Relaxed structures: LaGe5

One point defect at a time was put into LaGe5: Ge vacancy (10-fold site); La vacancy; O interstitial. The perfect cell has 24 atoms. Its lattice was held, and the atoms relaxed.

LaGe5 (Immm), relaxed in r2SCAN:
{"group": "Immm", "cell": {"a": 3.985, "b": 6.33, "c": 10.073}, "sites": [["Ge", "2d", 0, 0.5, 0], ["Ge", "8l", 0, 0.198, 0.3267], ["La", "2a", 0, 0, 0]]}

LaGe5 (Immm), relaxed in PBEsol:
{"group": "Immm", "cell": {"a": 3.999, "b": 6.272, "c": 9.794}, "sites": [["Ge", "2d", 0, 0.5, 0], ["Ge", "8l", 0, 0.2017, 0.3295], ["La", "2a", 0, 0, 0]]}

A neutral Ge vacancy (10-fold site) in LaGe5 (Immm), 24-atom cell, relaxed in r2SCAN:
{"group": "Fmmm", "cell": {"a": 7.97, "b": 12.66, "c": 20.146}, "sites": [["Ge", "4b", 0, 0, 0.5], ["Ge", "8f", 0.25, 0.25, 0.25], ["Ge", "16m", 0, 0.1485, 0.1606], ["Ge", "16m", 0, 0.1521, 0.3393], ["Ge", "32p", 0.2464, 0.0988, 0.4138], ["La", "8d", 0.25, 0, 0.25], ["La", "8h", 0, 0.2467, 0.5]]}

A neutral Ge vacancy (10-fold site) in LaGe5 (Immm), 24-atom cell, relaxed in PBEsol:
{"group": "Fmmm", "cell": {"a": 7.998, "b": 12.544, "c": 19.588}, "sites": [["Ge", "4b", 0, 0, 0.5], ["Ge", "8f", 0.25, 0.25, 0.25], ["Ge", "16m", 0, 0.1474, 0.1624], ["Ge", "16m", 0, 0.1498, 0.3379], ["Ge", "32p", 0.2482, 0.1003, 0.4158], ["La", "8d", 0.25, 0, 0.25], ["La", "8h", 0, 0.2469, 0.5]]}

A neutral La vacancy in LaGe5 (Immm), 24-atom cell, relaxed in r2SCAN:
{"group": "Fmmm", "cell": {"a": 7.97, "b": 12.66, "c": 20.146}, "sites": [["Ge", "8d", 0.25, 0, 0.25], ["Ge", "8h", 0, 0.2272, 0], ["Ge", "16m", 0, 0.0984, 0.164], ["Ge", "16m", 0, 0.0991, 0.338], ["Ge", "32p", 0.2455, 0.1507, 0.0862], ["La", "4b", 0, 0, 0.5], ["La", "8f", 0.25, 0.25, 0.25]]}

A neutral La vacancy in LaGe5 (Immm), 24-atom cell, relaxed in PBEsol:
{"group": "Fmmm", "cell": {"a": 7.998, "b": 12.544, "c": 19.588}, "sites": [["Ge", "8d", 0.25, 0, 0.25], ["Ge", "8h", 0, 0.238, 0], ["Ge", "16m", 0, 0.1004, 0.1655], ["Ge", "16m", 0, 0.101, 0.3364], ["Ge", "32p", 0.2447, 0.1478, 0.0832], ["La", "4b", 0, 0, 0.5], ["La", "8f", 0.25, 0.25, 0.25]]}

A neutral O interstitial in LaGe5 (Immm), 24-atom cell, relaxed in r2SCAN:
25
Lattice="3.985 -6.3299 0 3.985 6.3299 0 3.985 0 10.0728" pbc="T T T"
Ge 3.931 -3.136 0.026
La 7.916 0.038 0.006
La 3.931 0.068 0.089
Ge 3.931 3.203 0.062
Ge 5.924 -4.304 1.704
Ge 1.932 -1.812 1.742
Ge 5.931 -1.812 1.742
Ge 5.924 2.026 1.704
Ge 7.916 -1.068 3.219
Ge 7.916 1.38 3.226
Ge 3.931 -1.158 3.278
Ge 3.931 1.336 3.287
Ge 5.997 -6.202 4.992
La 5.935 -3.058 4.983
Ge 5.851 0.128 4.992
La 5.913 3.272 4.983
O 7.916 -2.379 5.917
Ge 7.916 1.328 6.656
Ge 3.931 -1.296 6.842
Ge 3.931 1.162 6.847
Ge 7.916 -1.11 7.188
Ge 5.933 1.915 8.304
Ge 9.9 1.915 8.304
Ge 5.848 -1.906 8.447
Ge 9.985 -1.906 8.447

A neutral O interstitial in LaGe5 (Immm), 24-atom cell, relaxed in PBEsol:
25
Lattice="3.999 -6.2722 0 3.999 6.2722 0 3.999 0 9.7939" pbc="T T T"
Ge 3.945 -3.096 0.002
La 3.945 0.07 0.042
La 7.944 0.054 0.027
Ge 3.945 3.179 0.032
Ge 1.956 1.964 1.642
Ge 5.935 1.964 1.642
Ge 1.957 -1.79 1.656
Ge 5.934 -1.79 1.656
Ge 3.945 -1.185 3.229
Ge 7.944 -1.097 3.151
Ge 3.945 1.317 3.221
Ge 7.944 1.383 3.169
La 5.977 -3.052 4.838
La 5.913 3.22 4.838
Ge 5.935 -6.178 4.886
Ge 5.955 0.094 4.886
O 7.944 -2.463 5.826
Ge 7.944 1.461 6.469
Ge 3.945 -1.321 6.59
Ge 3.945 1.162 6.599
Ge 7.944 -1.015 6.92
Ge 5.933 1.901 8.116
Ge 9.956 1.901 8.116
Ge 5.866 -1.832 8.236
Ge 10.023 -1.832 8.236
